Relaxed structures: K2Li2PtO4

In K2Li2PtO4, every K atom was replaced by Na, Rb or Cs. Each began in the structure of K2Li2PtO4, and the atoms and the lattice relaxed within its symmetry.

K2Li2PtO4 (C2/m), relaxed in r2SCAN (our DFT code):
{"group": "C2/m", "cell": {"a": 11.772, "b": 3.254, "c": 5.97, "beta": 108.65}, "sites": [["K", "4i", 0.137, 0, 0.5532], ["Li", "4i", 0.1797, 0.5, 0.9992], ["O", "4i", 0.016, 0.5, 0.796], ["O", "4i", 0.1862, 0, 0.1464], ["Pt", "2a", 0, 0, 0]]}

K2Li2PtO4 (C2/m), relaxed in mBEEF (VASP):
{"group": "C2/m", "cell": {"a": 11.817, "b": 3.249, "c": 6.043, "beta": 108.8}, "sites": [["K", "4i", 0.1379, 0, 0.5542], ["Li", "4i", 0.1778, 0.5, 0.9992], ["O", "4i", 0.0158, 0.5, 0.7996], ["O", "4i", 0.1855, 0, 0.1428], ["Pt", "2a", 0, 0, 0]]}

K2Li2PtO4 (C2/m), relaxed in r2SCAN+D3(BJ)-ATM (our DFT code):
{"group": "C2/m", "cell": {"a": 11.71, "b": 3.243, "c": 5.939, "beta": 108.6}, "sites": [["K", "4i", 0.137, 0, 0.5536], ["Li", "4i", 0.18, 0.5, 0.9987], ["O", "4i", 0.016, 0.5, 0.7948], ["O", "4i", 0.1867, 0, 0.1472], ["Pt", "2a", 0, 0, 0]]}

Na2Li2PtO4 (C2/m), relaxed in PBEsol (our DFT code):
{"group": "C2/m", "cell": {"a": 10.55, "b": 3.167, "c": 7.711, "beta": 128.23}, "sites": [["Li", "4i", 0.1606, 0.5, 0.375], ["Na", "4i", 0.1703, 0, 0.784], ["O", "4i", 0.0615, 0.5, 0.8958], ["O", "4i", 0.2219, 0, 0.3083], ["Pt", "2a", 0, 0, 0]]}

Rb2Li2PtO4 (C2/m), relaxed in PBEsol (our DFT code):
{"group": "C2/m", "cell": {"a": 12.015, "b": 3.298, "c": 6.111, "beta": 107.84}, "sites": [["Li", "4i", 0.1777, 0.5, 0.0006], ["O", "4i", 0.0161, 0.5, 0.8045], ["O", "4i", 0.1814, 0, 0.1354], ["Pt", "2a", 0, 0, 0], ["Rb", "4i", 0.1381, 0, 0.5575]]}

Cs2Li2PtO4 (C2/m), relaxed in PBEsol (our DFT code):
{"group": "C2/m", "cell": {"a": 12.532, "b": 3.368, "c": 6.305, "beta": 107.14}, "sites": [["Cs", "4i", 0.1399, 0, 0.5646], ["Li", "4i", 0.172, 0.5, 0.0065], ["O", "4i", 0.0166, 0.5, 0.8142], ["O", "4i", 0.1738, 0, 0.1227], ["Pt", "2a", 0, 0, 0]]}

Cs2Li2PtO4 (C2/m), relaxed in r2SCAN+D3(BJ)-ATM (our DFT code):
{"group": "C2/m", "cell": {"a": 12.571, "b": 3.375, "c": 6.368, "beta": 107.26}, "sites": [["Cs", "4i", 0.1404, 0, 0.5662], ["Li", "4i", 0.1719, 0.5, 0.0051], ["O", "4i", 0.0166, 0.5, 0.8151], ["O", "4i", 0.1739, 0, 0.1193], ["Pt", "2a", 0, 0, 0]]}

Rb2Li2PtO4 (C2/m), held on the lattice of K2Li2PtO4, relaxed in r2SCAN (our DFT code):
{"group": "C2/m", "cell": {"a": 11.772, "b": 3.254, "c": 5.969, "beta": 108.65}, "sites": [["Li", "4i", 0.1789, 0.5, 0.9943], ["O", "4i", 0.0147, 0.5, 0.7979], ["O", "4i", 0.1844, 0, 0.1344], ["Pt", "2a", 0, 0, 0], ["Rb", "4i", 0.1395, 0, 0.559]]}

Rb2Li2PtO4 (C2/m), held on the lattice of K2Li2PtO4, relaxed in PBEsol (our DFT code):
{"group": "C2/m", "cell": {"a": 11.745, "b": 3.256, "c": 5.933, "beta": 108.71}, "sites": [["Li", "4i", 0.1786, 0.5, 0.9955], ["O", "4i", 0.0139, 0.5, 0.7974], ["O", "4i", 0.1845, 0, 0.1368], ["Pt", "2a", 0, 0, 0], ["Rb", "4i", 0.1391, 0, 0.5593]]}

Rb2Li2PtO4 (C2/m), held on the lattice of K2Li2PtO4, relaxed in mBEEF (VASP):
{"group": "C2/m", "cell": {"a": 11.811, "b": 3.25, "c": 6.043, "beta": 108.76}, "sites": [["Li", "4i", 0.1778, 0.5, 0.9956], ["O", "4i", 0.0151, 0.5, 0.8018], ["O", "4i", 0.1838, 0, 0.1321], ["Pt", "2a", 0, 0, 0], ["Rb", "4i", 0.1399, 0, 0.5594]]}
